Relaxed structures: MgZrTiO5

The amount of N in MgZrTiO5 was varied, by putting it in place of one O atom (site 5 of 5) in cells of 48, 32 and 16 atoms. In each cell the atoms and the lattice relaxed.

MgZrTiO5 (Cmc21), relaxed in HSE06:
{"group": "Cmc2_1", "cell": {"a": 3.806, "b": 10.031, "c": 10.31}, "sites": [["Mg", "4a", 0, 0.1414, 0.5566], ["O", "4a", 0, 0.0387, 0.3798], ["O", "4a", 0, 0.0468, 0.1097], ["O", "4a", 0, 0.2353, 0.7619], ["O", "4a", 0, 0.2936, 0.0686], ["O", "4a", 0, 0.3195, 0.4262], ["Ti", "4a", 0, 0.1321, 0.9488], ["Zr", "4a", 0, 0.1911, 0.2485]]}

N substituting for O (site 5 of 5) in MgZrTiO5 (Cmc21), 3.33% N, spin-polarized, relaxed in HSE06 (doubtful: the cells may be in different spin or electronic states, so their differences needn't come from the stated change):
48
Lattice="5.7018 5.0338 0.0165 -5.7018 5.0338 0.0165 0 0.0339 10.3505" pbc="T T T"
Mg -0.015 1.415 0.565
Mg -1.886 6.448 0.581
Mg 1.901 6.435 0.622
O 1.901 2.045 0.691
O -1.909 2.085 0.727
O 0.008 7.119 0.744
O 1.901 4.522 1.123
O -1.875 4.565 1.138
O -0.025 9.599 1.155
Zr 1.901 3.039 2.55
Zr -1.895 3.137 2.582
Zr -0.006 8.171 2.598
O -0.007 2.358 2.723
O -1.894 7.392 2.74
O 1.901 7.488 2.747
N 1.901 4.686 3.912
O -1.862 4.656 3.952
O -0.039 9.69 3.969
O -1.909 1.84 4.425
O 1.901 1.763 4.398
O 0.008 6.874 4.441
Ti 0.004 1.337 4.654
Ti -1.905 6.37 4.67
Ti 1.901 6.453 4.698
Mg -1.888 3.64 5.782
Mg 1.901 3.665 5.818
Mg -0.013 8.673 5.798
O 0.01 2.966 5.887
O -1.911 8 5.903
O 1.901 8.062 5.949
O -0.014 0.492 6.315
O -1.887 5.526 6.331
O 1.901 5.564 6.364
Zr 0 1.942 7.749
Zr -1.901 6.975 7.765
Zr 1.901 7 7.785
O -1.892 2.696 7.9
O 1.901 2.691 7.878
O -0.009 7.73 7.916
O -0.007 0.412 9.1
O -1.893 5.446 9.117
O 1.901 5.457 9.133
O 0 3.231 9.589
O -1.9 8.264 9.606
O 1.901 8.289 9.615
Ti -1.897 3.73 9.831
Ti 1.901 3.735 9.822
Ti -0.003 8.764 9.848

N substituting for O (site 5 of 5) in MgZrTiO5 (Cmc21), 3.33% N, spin-polarized, relaxed in PBEsol:
48
Lattice="5.7329 5.0292 -0.0082 -5.7329 5.0292 -0.0082 0 -0.0169 10.2728" pbc="T T T"
Mg -0.018 1.41 0.58
Mg -1.893 6.44 0.572
Mg 1.911 6.428 0.575
O 1.911 2.036 0.657
O -1.928 2.062 0.698
O 0.017 7.091 0.69
O -1.907 4.551 1.127
O -0.004 9.58 1.118
O 1.911 4.535 1.156
Zr 1.911 3.004 2.537
Zr -1.896 3.1 2.546
Zr -0.015 8.129 2.537
O -1.896 7.328 2.642
O -0.015 2.299 2.651
O 1.911 7.396 2.688
N 1.911 4.71 3.785
O -1.915 4.653 3.886
O 0.004 9.682 3.878
O -1.887 1.875 4.396
O 1.911 1.857 4.39
O -0.024 6.905 4.388
Ti -0.023 1.342 4.607
Ti -1.888 6.371 4.599
Ti 1.911 6.434 4.562
Mg -1.904 3.612 5.726
Mg -0.007 8.641 5.718
Mg 1.911 3.566 5.783
O 0.005 2.962 5.861
O -1.916 7.991 5.853
O 1.911 8.023 5.874
O 1.911 5.478 6.204
O -0.021 0.471 6.272
O -1.89 5.5 6.263
Zr -0.004 1.915 7.699
Zr -1.907 6.944 7.691
Zr 1.911 6.929 7.663
O -1.913 2.638 7.827
O 1.911 2.656 7.827
O 0.002 7.667 7.818
O -0.003 0.361 9.03
O -1.908 5.39 9.021
O 1.911 5.382 9.022
O -0.006 3.189 9.525
O -1.905 8.218 9.517
O 1.911 8.215 9.488
Ti -1.918 3.668 9.731
Ti 1.911 3.663 9.748
Ti 0.007 8.697 9.723

N substituting for O (site 5 of 5) in MgZrTiO5 (Cmc21), 3.33% N, spin-polarized, relaxed in r2SCAN (doubtful: the cells may be in different spin or electronic states, so their differences needn't come from the stated change):
48
Lattice="5.718 5.0368 0.0158 -5.718 5.0368 0.0158 0 0.0323 10.3712" pbc="T T T"
Mg -0.013 1.422 0.571
Mg 1.906 6.446 0.628
Mg -1.893 6.458 0.587
O 1.906 2.039 0.684
O -1.913 2.078 0.719
O 0.007 7.114 0.734
O 1.906 4.533 1.137
O -1.88 4.574 1.151
O -0.026 9.611 1.167
Zr 1.906 3.031 2.554
Zr -1.9 3.127 2.583
Zr -0.006 8.164 2.598
O -0.007 2.338 2.713
O -1.899 7.375 2.728
O 1.906 7.47 2.73
N 1.906 4.676 3.925
O -1.87 4.643 3.966
O -0.036 9.68 3.981
O -1.915 1.828 4.437
O 1.906 1.758 4.413
O 0.009 6.865 4.453
Ti 0.004 1.331 4.664
Ti -1.91 6.368 4.68
Ti 1.906 6.445 4.704
Mg -1.895 3.635 5.798
Mg 1.906 3.662 5.83
Mg -0.011 8.672 5.814
O 0.009 2.976 5.888
O -1.915 8.012 5.903
O 1.906 8.074 5.953
O -0.015 0.486 6.338
O -1.891 5.523 6.354
O 1.906 5.558 6.39
Zr 0 1.953 7.762
Zr -1.906 6.99 7.778
Zr 1.906 7.015 7.796
O -1.896 2.717 7.901
O 1.906 2.711 7.879
O -0.01 7.754 7.917
O -0.007 0.425 9.124
O -1.899 5.462 9.14
O 1.906 5.473 9.157
O 0 3.24 9.613
O -1.906 8.277 9.629
O 1.906 8.301 9.64
Ti 1.906 3.743 9.842
Ti -1.902 3.736 9.851
Ti -0.004 8.773 9.866

N substituting for O (site 5 of 5) in MgZrTiO5 (Cmc21), 5% N, spin-polarized, relaxed in HSE06:
32
Lattice="-1.9107 -5.0326 0.0095 5.7247 -5.0298 0.0101 3.8185 -0.0183 10.3161" pbc="T T T"
Mg 3.828 -8.659 0.585
Mg 1.895 -3.651 0.591
O 1.899 -8.029 0.698
O 0.006 -2.963 0.713
O 1.901 -5.543 1.147
O 5.717 -5.512 1.129
Zr 1.917 -7.036 2.557
Zr 5.713 -6.941 2.574
O 3.836 -7.734 2.685
O 1.887 -2.697 2.715
N 1.938 -5.318 3.803
O 5.715 -5.383 3.917
O 5.697 -8.165 4.438
O 3.844 -3.088 4.431
Ti 5.738 -3.673 4.641
Ti 1.896 -3.613 4.613
Mg 5.713 -6.434 5.755
O 3.826 -7.099 5.937
Mg 1.912 -6.491 5.87
O 1.896 -2.038 5.936
O 1.917 -4.572 6.234
O 5.723 -4.553 6.289
Zr 1.902 -3.153 7.721
Zr 5.733 -3.142 7.747
O 5.726 -7.46 7.914
O 3.815 -2.412 7.864
O 1.917 -4.697 9.063
O 5.716 -4.695 9.087
O 3.81 -6.889 9.573
O 7.637 -6.899 9.569
Ti 5.721 -6.41 9.799
Ti 3.816 -1.374 9.787

N substituting for O (site 5 of 5) in MgZrTiO5 (Cmc21), 5% N, spin-polarized, relaxed in PBEsol:
32
Lattice="-1.9136 -5.0325 0.0124 5.7391 -5.0319 0.0129 3.827 -0.0255 10.2738" pbc="T T T"
Mg 3.837 -8.657 0.59
Mg 1.902 -3.642 0.603
O 1.908 -8.032 0.689
O 0.005 -2.971 0.703
O 5.726 -5.511 1.141
O 1.913 -5.533 1.174
Zr 1.926 -7.048 2.559
Zr 5.725 -6.96 2.566
O 3.847 -7.757 2.671
O 1.892 -2.717 2.689
N 1.943 -5.34 3.804
O 5.73 -5.4 3.904
O 5.713 -8.183 4.424
O 3.851 -3.114 4.413
Ti 5.755 -3.681 4.622
Ti 1.899 -3.622 4.582
Mg 5.73 -6.447 5.747
Mg 1.919 -6.495 5.825
O 3.834 -7.099 5.907
O 1.904 -2.037 5.904
O 1.919 -4.581 6.223
O 5.74 -4.562 6.283
Zr 1.907 -3.14 7.689
Zr 5.745 -3.131 7.719
O 3.824 -2.406 7.832
O 5.74 -7.438 7.871
O 1.92 -4.695 9.023
O 5.734 -4.691 9.057
O 3.823 -6.883 9.546
O 7.655 -6.899 9.534
Ti 3.824 -1.379 9.742
Ti 5.737 -6.416 9.764

N substituting for O (site 5 of 5) in MgZrTiO5 (Cmc21), 5% N, spin-polarized, relaxed in r2SCAN:
32
Lattice="-1.9165 -5.0362 0.0087 5.7424 -5.0336 0.0094 3.8303 -0.0169 10.3333" pbc="T T T"
Mg 3.839 -8.661 0.587
Mg 1.901 -3.646 0.598
O 1.906 -8.043 0.688
O 0.005 -2.974 0.704
O 5.732 -5.51 1.141
O 1.908 -5.539 1.162
Zr 1.924 -7.053 2.559
Zr 5.73 -6.958 2.575
O 3.849 -7.761 2.675
O 1.892 -2.721 2.702
N 1.946 -5.34 3.817
O 5.734 -5.403 3.93
O 3.855 -3.101 4.441
O 5.716 -8.18 4.451
Ti 5.756 -3.682 4.65
Ti 1.901 -3.623 4.619
Mg 5.732 -6.445 5.773
O 3.835 -7.093 5.936
Mg 1.918 -6.497 5.868
O 1.905 -2.03 5.935
O 1.922 -4.58 6.254
O 5.742 -4.562 6.312
Zr 1.908 -3.141 7.732
Zr 5.75 -3.129 7.757
O 5.744 -7.438 7.906
O 3.826 -2.396 7.869
O 1.922 -4.685 9.082
O 5.736 -4.681 9.109
O 3.823 -6.883 9.595
O 7.659 -6.894 9.588
Ti 5.739 -6.406 9.816
Ti 3.827 -1.368 9.802

N substituting for O (site 5 of 5) in MgZrTiO5 (Cmc21), 10% N, spin-polarized, relaxed in HSE06:
16
Lattice="-3.8314 0 0 -1.9157 -5.0472 0.0335 0 -0.0681 10.3306" pbc="T T T"
Mg -1.916 -3.681 0.592
O -3.831 -3.016 0.7
O -3.831 -0.524 1.121
Zr -3.831 -1.99 2.557
O -1.916 -2.74 2.698
N -3.831 -0.243 3.777
O -3.831 -3.016 4.466
Ti -1.916 -3.594 4.634
Mg -3.831 -1.475 5.931
O -1.916 -2.06 6.029
O -1.916 -4.6 6.238
Zr -1.916 -3.24 7.765
O -3.831 -2.52 7.919
O -1.916 -4.804 9.092
O -1.916 -1.953 9.585
Ti -3.831 -1.465 9.808

N substituting for O (site 5 of 5) in MgZrTiO5 (Cmc21), 10% N, spin-polarized, relaxed in PBEsol:
16
Lattice="-3.8432 0 0 -1.9216 -5.0481 0.0364 0 -0.0745 10.2659" pbc="T T T"
Mg -1.922 -3.672 0.599
O -3.843 -3.019 0.686
O -3.843 -0.512 1.145
Zr -3.843 -2.007 2.55
O -1.922 -2.763 2.672
N -3.843 -0.278 3.779
O -3.843 -3.055 4.435
Ti -1.922 -3.608 4.594
Mg -3.843 -1.478 5.863
O -1.922 -2.06 5.974
O -1.922 -4.609 6.22
Zr -1.922 -3.22 7.718
O -3.843 -2.5 7.864
O -1.922 -4.794 9.041
O -1.922 -1.941 9.533
Ti -3.843 -1.465 9.746

N substituting for O (site 5 of 5) in MgZrTiO5 (Cmc21), 10% N, spin-polarized, relaxed in r2SCAN:
16
Lattice="-3.8438 0 0 -1.9219 -5.0499 0.029 0 -0.0588 10.3435" pbc="T T T"
Mg -1.922 -3.677 0.593
O -3.844 -3.027 0.69
O -3.844 -0.517 1.136
Zr -3.844 -2.005 2.558
O -1.922 -2.764 2.689
N -3.844 -0.265 3.795
O -3.844 -3.031 4.475
Ti -1.922 -3.602 4.638
Mg -3.844 -1.47 5.917
O -1.922 -2.044 6.019
O -1.922 -4.601 6.258
Zr -1.922 -3.215 7.77
O -3.844 -2.489 7.915
O -1.922 -4.78 9.107
O -1.922 -1.934 9.602
Ti -3.844 -1.45 9.819
